UCd2P2O10 (C2/m)

UCd2P2O10 was modelled from UCu2P2O10 (C2/m) by replacing Cu by Cd.

We optimised the atoms and lattice with plane-wave PBEsol in our DFT code, keeping the symmetry. For comparison we relaxed it with the hybrid HSE06 (our DFT code).

Computing times, on virtual CPUs of a shared AMD EPYC server
Method | k-points | One run
PBEsol (our DFT code) | 5×5×5 | 91 s on 1 CPU
r2SCAN (our DFT code) | 5×5×5 | 82 s on 1 CPU
HLE17 (VASP) | 5×5×5 | not given
HSE06 (our DFT code) | 3×3×3 | 78 s on 4 CPUs
HISS (our DFT code) | 3×3×3 | 96 s on 4 CPUs
One run is the wall time to compute the 15-atom cell from scratch, at fixed geometry with those k-points, plus any analysis of its bands, orbitals and charges, which differs between methods. Semilocal runs correct the energies, forces and stresses of HSE06 (our DFT code) and HISS (our DFT code) for a coarse k-mesh, and a single run's time leaves them out.

The formation energy's elemental references include orthorhombic P. Spin-orbit coupling is strong in a 5f shell, and a method leaves it out unless its name or settings say otherwise. Spin-orbit coupling splits 5f bands by about 1 eV, so the gaps, masses and densities of states of a method without it are rough. PBEsol: Without a Hubbard U, the 5f levels lie too near the Fermi level, and PBEsol's volumes for magnetic 5f compounds are typically 4 to 5% below the measured ones. HSE06: A partly filled 5f shell can settle in one of several states, which need not be the lowest, nor the same in every cell. The HSE06 k-mesh is coarse, which can put its gap about 0.05 eV off.

Method | Band gap (eV) | Formation energy (eV/atom) | Volume per atom (Å³) | Bulk modulus (GPa)
PBEsol | 1.68 | −2.254 | 14.29 | 73
HSE06 | 3.64 | −2.376 | 14.52 | n/a

In PBEsol the gap is nearly direct; the valence edge is mainly O p; the conduction edge is mainly U f. The hybrid HISS in our DFT code disagrees on the band gap, giving 4.74 eV.

At 0 K, PBEsol finds no imaginary vibration at the zone centre.

data_UCd2P2O10
_symmetry_space_group_name_H-M 'C2/m'
_symmetry_Int_Tables_number 12
_cell_length_a 14.337
_cell_length_b 5.964
_cell_length_c 5.374
_cell_angle_alpha 90
_cell_angle_beta 111.11
_cell_angle_gamma 90
loop_
_atom_site_label
_atom_site_fract_x
_atom_site_fract_y
_atom_site_fract_z
O1 0.7115 0 0.1672
O2 0.4357 0.2153 0.1479
O3 0.1153 0 0.3095
O4 0.3261 0 0.3333
P1 0.3714 0 0.1133
Cd1 0.25 0.25 0.5
U1 0 0 0